Relaxed structures: Ge3Si3N8

In Ge3Si3N8, one Si atom in 6 was replaced by B, Ga or Sb. All runs used one cell of 28 atoms, in which the atoms and the lattice relaxed.

Ge3Si3N8 (P-6), relaxed in LDA (VASP):
{"group": "P-6", "cell": {"a": 7.791, "c": 2.978}, "sites": [["Ge", "3k", 0.3996, 0.2308, 0.5], ["N", "1c", "1/3", "2/3", 0], ["N", "1f", "2/3", "1/3", 0.5], ["N", "3j", 0.3148, 0.2988, 0], ["N", "3k", 0.0381, 0.345, 0.5], ["Si", "3j", 0.1736, 0.4133, 0]]}

B substituting for Si in Ge3Si3N8 (P-6), 1 in 6, relaxed in LDA (VASP):
28
Lattice="0 0 -5.898 3.8595 -6.698 0 -3.8699 -6.7041 0" pbc="T T T"
Ge -0.186 -10.782 -4.453
Ge -1.46 -7.781 -4.455
N -2.311 -4.676 -4.514
N -0.03 -8.944 -4.435
Ge 1.65 -8.247 -4.426
N 1.321 -6.448 -4.419
N 1.028 -2.301 -4.438
N -1.038 -11.33 -2.949
N 2.564 -8.72 -2.949
N -1.497 -6.802 -2.949
Si 1.369 -5.535 -2.949
Si -1.587 -5.082 -2.949
N 0.029 -4.453 -2.949
Si 0.267 -2.749 -2.949
N -0.03 -8.944 -1.463
Ge 1.65 -8.247 -1.472
N 1.321 -6.448 -1.479
N 1.028 -2.301 -1.46
Ge -0.186 -10.782 -1.445
Ge -1.46 -7.781 -1.443
N -2.311 -4.676 -1.384
N -1.159 -11.278 0
N 2.577 -8.67 0
N -1.482 -6.69 0
Si 1.264 -5.533 0
B -1.57 -5.117 0
N -0.124 -4.505 0
Si 0.216 -2.808 0

Ga substituting for Si in Ge3Si3N8 (P-6), 1 in 6, spin-polarized, relaxed in LDA (VASP):
28
Lattice="0 0 -5.9873 3.9394 -6.7835 0 -3.9413 -6.7846 0" pbc="T T T"
Ge -0.241 -10.886 -4.467
N -0.005 -9.06 -4.472
Ge 1.692 -8.351 -4.489
Ge -1.467 -7.948 -4.484
N 1.39 -6.522 -4.491
N 1.027 -2.309 -4.474
N -2.48 -4.685 -4.394
N -1.194 -11.374 -2.994
N 2.623 -8.801 -2.994
N -1.463 -6.907 -2.994
Si 1.347 -5.601 -2.994
Si -1.657 -5.175 -2.994
N -0.027 -4.527 -2.994
Si 0.235 -2.799 -2.994
N -2.48 -4.685 -1.593
Ge -0.241 -10.886 -1.52
N -0.005 -9.06 -1.516
Ge 1.692 -8.351 -1.498
Ge -1.467 -7.948 -1.503
N 1.39 -6.522 -1.496
N 1.027 -2.309 -1.514
N -1.056 -11.456 0
N 2.618 -8.826 0
N -1.474 -6.998 0
Si 1.419 -5.592 0
Ga -1.626 -5.136 0
N 0.129 -4.47 0
Si 0.268 -2.767 0

Sb substituting for Si in Ge3Si3N8 (P-6), 1 in 6, relaxed in LDA (VASP):
28
Lattice="0 0 -6.1 4.0099 -6.7507 0 -3.9269 -6.7024 0" pbc="T T T"
N 0.116 -9.008 -4.582
Ge 1.79 -8.273 -4.569
Ge -1.321 -7.882 -4.57
N 1.445 -6.452 -4.575
N 1.075 -2.223 -4.552
Ge -0.258 -10.786 -4.521
N -2.704 -4.938 -4.33
N -1.277 -11.156 -3.05
N 2.712 -8.733 -3.05
N -1.218 -6.889 -3.05
Si 1.306 -5.549 -3.05
Si -1.658 -5.221 -3.05
N -0.078 -4.465 -3.05
Si 0.277 -2.738 -3.05
N -2.704 -4.938 -1.77
Ge -0.258 -10.786 -1.579
N 0.116 -9.008 -1.518
Ge 1.79 -8.273 -1.531
Ge -1.321 -7.882 -1.53
N 1.445 -6.452 -1.525
N 1.075 -2.223 -1.548
N -0.983 -11.345 0
N 2.739 -8.733 0
N -1.327 -6.902 0
Si 1.484 -5.559 0
Sb -1.71 -4.904 0
N 0.252 -4.372 0
Si 0.356 -2.655 0
